Computed properties of Sc4SnO2Se (P-6m2)

This crystal was built from Sc4SnC2Se (P-6m2) by replacing C by O.

Method
Structure relaxed by r2SCAN in a DFT program. Relaxed separately: the hybrid HSE06 and PBEsol.

Computing times, on virtual CPUs of a shared AMD EPYC server
Method | k-points | One run
r2SCAN | 13×13×3 | 54 s on 1 CPU
PBEsol | 13×13×3 | 29 s on 1 CPU
r2SCAN+SOC | 13×13×3 | 96 s on 1 CPU
HISS | 11×11×3 | 53 s on 6 CPUs
HSE06 | 11×11×3 | 41 s on 6 CPUs
One run is the wall time to compute the 8-atom cell from scratch, at fixed geometry with those k-points, plus any analysis of its bands, orbitals and charges, which differs between methods.

The resistivity is only the part that phonons cause in a perfect, ordered crystal, by the Boltzmann equation with harmonic phonons and no thermal expansion. In tests, half of 74 compounds measured 1.1 to 2 times r2SCAN's value, or 1.2 to 2.1 times PBEsol's, in part from their defects. A quarter measured more, carbides often several times as much, and a few about a third less than was computed. Oxides are less sure: in IrO₂, both functionals give only about a quarter of a clean crystal's value. The mean over directions is the inverse of the mean conductivity, and is near a polycrystal's value. HSE06 tends to make a metal's bands too wide and its moments too large, so a GGA is often nearer to measurement.

Structure
The crystal is hexagonal (P-6m2). Its primitive cell in extended XYZ format, in Å:
8
Lattice="3.3726 0 0 -1.6863 2.9208 0 0 0 13.0052" pbc="T T T"
O 1.686 0.974 3.491
O 1.686 0.974 9.514
Sc 0 0 4.645
Sc 0 0 8.361
Sc 0 1.947 2.328
Sc 0 1.947 10.677
Se 0 1.947 6.503
Sn 0 0 0

Properties
Property | r2SCAN | HSE06 | PBEsol
Formation energy (eV/atom) | −2.091 | −1.982 | −2.050
Volume per atom (Å³) | 16.01 | 15.89 | 15.55
Resistivity from phonons at 300 K (mean over directions), in μΩ cm | 45.3 | n/a | 30.3
Bulk modulus (GPa) | n/a | n/a | 119

It has no band gap in r2SCAN, and the states at the Fermi level are mainly Sc d. It has none in HISS or HSE06 either.

Stability
At 0 K, r2SCAN finds no imaginary vibration in a supercell of 256 atoms.